Relaxed structures: InAlSe2

Films of InAlSe2 with (001) faces were cut to different thicknesses. Each has the bulk's composition, and bare surfaces. Indices refer to the conventional cell of the ordered crystal (C2/c). The in-plane lattice was held at the bulk's, and all atoms relaxed.

InAlSe2 (C2/c), relaxed in HSE06:
{"group": "C2/c", "cell": {"a": 10.397, "b": 8.62, "c": 6.16, "beta": 125.86}, "sites": [["Al", "4e", 0, 0.4924, 0.25], ["In", "4e", 0, 0.0739, 0.75], ["Se", "8f", 0.1538, 0.3483, 0.1441]]}

The (001) surface of InAlSe2 (C2/c), 7.4 Å film, relaxed in HSE06:
12
Lattice="6.7819 0.0921 0 -1.3921 6.6381 0 0 0 18.7247" pbc="T T F"
Se 2.625 1.865 6.358
In 0.729 5.663 6.591
Se 4.268 5.935 7.344
Al 4.573 1.363 7.361
Se 5.708 2.583 9.018
Al 6.478 0.317 9.362
In 2.263 3.43 9.362
Se 0.683 6.607 9.706
Al -0.259 5.233 11.364
Se 4.269 5.934 11.381
In 4.777 2.421 12.133
Se 0.656 3.441 12.366

The (001) surface of InAlSe2 (C2/c), 7.4 Å film, relaxed in PBEsol:
12
Lattice="6.4638 0 0 -1.4124 6.3076 0 0 0 18.7247" pbc="T T F"
Se 2.318 1.739 6.371
In 0.632 5.167 6.765
Al 4.285 1.289 7.364
Se 3.992 5.523 7.357
Se 5.45 2.547 8.997
Al 6.222 0.28 9.362
In 2.193 3.32 9.362
Se 2.138 0.022 9.727
Al -0.247 4.919 11.36
Se 3.949 5.557 11.367
In 4.336 2.2 11.96
Se 0.623 3.097 12.354

The (001) surface of InAlSe2 (C2/c), 7.4 Å film, relaxed in r2SCAN:
12
Lattice="6.7213 0.0706 0 -1.3998 6.5743 0 0 0 18.7247" pbc="T T F"
Se 2.581 1.804 6.359
In 0.724 5.541 6.665
Al 4.553 1.341 7.329
Se 4.239 5.844 7.343
Se 5.668 2.574 8.992
Al 6.432 0.309 9.362
In 2.233 3.389 9.362
Se 0.688 6.563 9.733
Al -0.272 5.205 11.395
Se 4.19 5.883 11.382
In 4.663 2.387 12.059
Se 0.61 3.382 12.365

The (001) surface of InAlSe2 (C2/c), 12.3 Å film, relaxed in HSE06:
20
Lattice="6.7819 0.0921 0 -1.3921 6.6381 0 0 0 23.6341" pbc="T T F"
Se 2.778 1.653 6.251
In 0.832 5.504 6.876
Al 4.755 1.214 7.263
Se 4.436 5.789 7.349
Se 5.812 2.512 8.881
In 2.25 3.191 8.868
Al 6.559 0.25 9.391
Se 2.138 0.058 9.781
Se 4.31 5.991 11.414
In 4.261 2.816 11.817
Al -0.12 5.722 11.817
Se 0.566 3.466 12.22
Se 2.034 0.142 13.853
Al 1.254 4.497 14.243
In 5.067 0.935 14.767
Se 3.625 4.264 14.753
Se 0.341 3.544 16.285
Al 2.589 2.948 16.371
In -0.541 6.603 16.758
Se 3.45 1.115 17.383

The (001) surface of InAlSe2 (C2/c), 12.3 Å film, relaxed in PBEsol:
20
Lattice="6.4638 0 0 -1.4124 6.3076 0 0 0 23.6341" pbc="T T F"
Se 2.393 1.727 6.304
In 0.593 5.225 6.869
Al 4.349 1.253 7.342
Se 4.016 5.473 7.356
Se 5.434 2.513 8.99
In 2.087 3.287 9.02
Al 6.182 0.233 9.417
Se 2.088 0.067 9.793
Se 3.883 5.582 11.409
In 3.802 2.334 11.817
Al -0.224 5.378 11.817
Se 0.49 3.123 12.225
Se 1.964 0.166 13.841
Al 1.232 4.197 14.217
In 5.106 0.869 14.614
Se 3.619 3.966 14.644
Al 2.628 2.632 16.292
Se 0.354 3.229 16.278
In -0.552 6.142 16.765
Se 3.517 0.827 17.33

The (001) surface of InAlSe2 (C2/c), 12.3 Å film, relaxed in r2SCAN:
20
Lattice="6.7213 0.0706 0 -1.3998 6.5743 0 0 0 23.6341" pbc="T T F"
Se 2.731 1.639 6.272
In 0.817 5.426 6.922
Al 4.726 1.217 7.255
Se 4.392 5.722 7.33
Se 5.761 2.5 8.9
In 2.229 3.193 8.871
Al 6.494 0.228 9.395
Se 2.131 0.046 9.794
Se 4.215 5.889 11.4
In 4.163 2.711 11.817
Al -0.157 5.638 11.817
Se 0.533 3.384 12.234
Se 2.008 0.145 13.84
Al 1.232 4.442 14.239
Se 3.609 4.223 14.734
In 5.057 0.929 14.763
Se 0.331 3.521 16.304
Al 2.583 2.933 16.379
In -0.576 6.542 16.712
Se 3.43 1.078 17.362

The (001) surface of InAlSe2 (C2/c), 17.2 Å film, relaxed in HSE06:
28
Lattice="6.7819 0.0921 0 -1.3921 6.6381 0 0 0 28.5434" pbc="T T F"
Se 2.856 1.565 6.213
In 0.873 5.424 6.893
Al 4.832 1.136 7.246
Se 4.491 5.702 7.359
In 2.285 3.075 8.752
Se 5.859 2.442 8.868
Al 6.61 0.196 9.389
Se 0.8 6.62 9.755
Se 4.393 5.927 11.424
In 3.805 2.921 11.821
Al -0.02 5.637 11.816
Se 0.697 3.405 12.255
Se 2.11 0.125 13.803
In 5.294 0.997 14.272
Al 1.387 4.495 14.272
Se 3.746 4.338 14.74
Se 0.473 3.584 16.288
Al 2.809 3.372 16.727
In -0.677 6.51 16.723
Se 3.52 1.104 17.119
Se 3.589 4.387 18.789
Al 4.224 2.107 19.154
Se -0.201 1.772 19.676
In -0.195 5.061 19.791
Se 3.278 1.15 21.185
Al 5.531 0.577 21.297
In 2.406 4.196 21.65
Se 4.989 5.381 22.33

The (001) surface of InAlSe2 (C2/c), 17.2 Å film, relaxed in PBEsol:
28
Lattice="6.4638 0 0 -1.4124 6.3076 0 0 0 28.5434" pbc="T T F"
Se 2.422 1.715 6.288
In 0.588 5.234 6.9
Al 4.376 1.245 7.343
Se 4.029 5.46 7.372
In 2.056 3.247 8.939
Se 5.433 2.504 9.001
Al 6.183 0.229 9.441
Se 2.09 0.051 9.803
Se 3.891 5.581 11.43
In 3.565 2.466 11.793
Al -0.209 5.357 11.844
Se 0.49 3.098 12.254
Se 1.944 0.155 13.844
In 5.152 1.025 14.272
Al 1.225 4.193 14.272
Se 3.592 4.011 14.7
Se 0.318 3.236 16.29
Al 2.675 3.047 16.699
In -0.971 6.099 16.751
Se 3.41 0.79 17.113
Se 3.459 4.131 18.741
Al 4.151 1.857 19.103
Se 0.071 1.622 19.542
In 0.121 4.797 19.604
Al 5.537 0.315 21.201
Se 3.262 0.898 21.172
In 2.381 3.798 21.643
Se 5.01 4.819 22.256

The (001) surface of InAlSe2 (C2/c), 17.2 Å film, relaxed in r2SCAN:
28
Lattice="6.7213 0.0706 0 -1.3998 6.5743 0 0 0 28.5434" pbc="T T F"
Se 2.816 1.564 6.249
In 0.866 5.362 6.951
Al 4.817 1.153 7.239
Se 4.457 5.646 7.342
In 2.277 3.088 8.768
Se 5.83 2.442 8.882
Al 6.551 0.183 9.401
Se 0.79 6.548 9.78
Se 4.292 5.84 11.413
In 3.712 2.824 11.79
Al -0.065 5.558 11.826
Se 0.646 3.32 12.259
Se 2.063 0.109 13.814
In 5.275 1.01 14.272
Al 1.34 4.419 14.272
Se 3.698 4.253 14.73
Se 0.42 3.501 16.285
Al 2.759 3.296 16.718
In -0.734 6.385 16.754
Se 3.482 1.036 17.131
Se 3.538 4.347 18.763
Al 4.189 2.075 19.143
Se -0.17 1.794 19.662
In -0.163 5.042 19.776
Se 3.256 1.154 21.202
Al 5.514 0.594 21.304
In 2.364 4.162 21.593
Se 4.954 5.305 22.295

The (001) surface of InAlSe2 (C2/c), 22.1 Å film, relaxed in HSE06:
36
Lattice="6.7819 0.0921 0 -1.3921 6.6381 0 0 0 33.4528" pbc="T T F"
Se 2.94 1.484 6.193
In 0.966 5.337 6.86
Al 4.92 1.056 7.217
Se 4.578 5.62 7.322
In 2.378 2.988 8.743
Se 5.942 2.355 8.847
Al 6.696 0.109 9.354
Se 0.883 6.525 9.729
Se 4.474 5.817 11.379
In 3.88 2.814 11.829
Al 0.063 5.538 11.786
Se 0.758 3.306 12.249
Se 0.772 6.663 13.783
In 5.251 0.743 14.161
Al 1.435 4.4 14.266
Se 3.807 4.274 14.686
Se 0.591 3.5 16.321
In 0.629 0.44 16.726
Al 2.953 3.342 16.726
Se 3.623 1.071 17.132
Se 3.676 4.379 18.767
Al 4.317 2.091 19.186
In -0.085 5.016 19.291
Se -0.111 1.847 19.67
Se 3.397 1.192 21.204
In 2.235 4.131 21.624
Al 5.727 1.001 21.667
Se 5.036 5.367 22.074
Se -0.27 1.925 23.724
Al -1.019 6.288 24.099
Se 1.337 6.043 24.606
In 2.734 2.703 24.71
Se 4.822 5.425 26.131
Al 0.292 4.762 26.236
In 5.334 1.839 26.593
Se 1.143 2.923 27.26

The (001) surface of InAlSe2 (C2/c), 22.1 Å film, relaxed in PBEsol:
36
Lattice="6.4638 0 0 -1.4124 6.3076 0 0 0 33.4528" pbc="T T F"
Se 2.441 1.706 6.282
In 0.597 5.225 6.898
Al 4.397 1.237 7.337
Se 4.043 5.449 7.369
In 2.06 3.224 8.914
Se 5.449 2.495 8.998
Al 6.194 0.219 9.441
Se 2.1 0.036 9.802
Se 3.901 5.583 11.434
In 3.501 2.522 11.768
Al -0.197 5.356 11.856
Se 0.483 3.095 12.277
Se 1.936 0.151 13.857
In 5.045 1.049 14.193
Al 1.217 4.192 14.306
Se 3.589 4.002 14.708
Se 0.323 3.233 16.319
Al 2.691 3.027 16.726
In -1.179 6.266 16.726
Se 3.409 0.762 17.134
Se 3.446 4.116 18.745
Al 4.15 1.843 19.146
In 0.247 4.892 19.26
Se 0.05 1.662 19.596
Se 3.239 0.888 21.176
Al 5.595 0.718 21.597
In 2.021 3.707 21.685
Se 4.921 4.766 22.018
Se -0.099 1.797 23.651
Al -0.815 5.832 24.012
In 3.022 2.454 24.538
Se 1.569 5.602 24.454
Al 0.571 4.301 26.116
Se 4.759 4.875 26.083
In 5.293 1.464 26.554
Se 1.457 2.495 27.171

The (001) surface of InAlSe2 (C2/c), 22.1 Å film, relaxed in r2SCAN:
36
Lattice="6.7213 0.0706 0 -1.3998 6.5743 0 0 0 33.4528" pbc="T T F"
Se 2.892 1.494 6.233
In 0.956 5.282 6.919
Al 4.895 1.083 7.22
Se 4.535 5.576 7.315
In 2.359 3.008 8.765
Se 5.906 2.369 8.868
Al 6.633 0.11 9.372
Se 0.87 6.466 9.756
Se 4.375 5.748 11.379
In 3.793 2.747 11.807
Al 0.022 5.473 11.801
Se 0.71 3.236 12.257
Se 2.123 0.023 13.798
In 5.2 0.769 14.163
Al 1.387 4.333 14.277
Se 3.761 4.207 14.687
Se 0.535 3.431 16.324
In 0.561 0.357 16.726
Al 2.901 3.279 16.726
Se 3.566 1.003 17.128
Se 3.619 4.321 18.766
Al 4.26 2.032 19.176
In -0.051 4.974 19.289
Se -0.106 1.809 19.655
Se 3.338 1.132 21.196
In 2.187 4.033 21.646
Al 5.671 0.949 21.652
Se 4.988 5.257 22.074
Se -0.266 1.923 23.697
Al -1.007 6.228 24.081
Se 1.356 6.013 24.585
In 2.755 2.691 24.688
Se 4.786 5.375 26.138
Al 0.323 4.745 26.233
In 5.281 1.818 26.533
Se 1.161 2.881 27.22
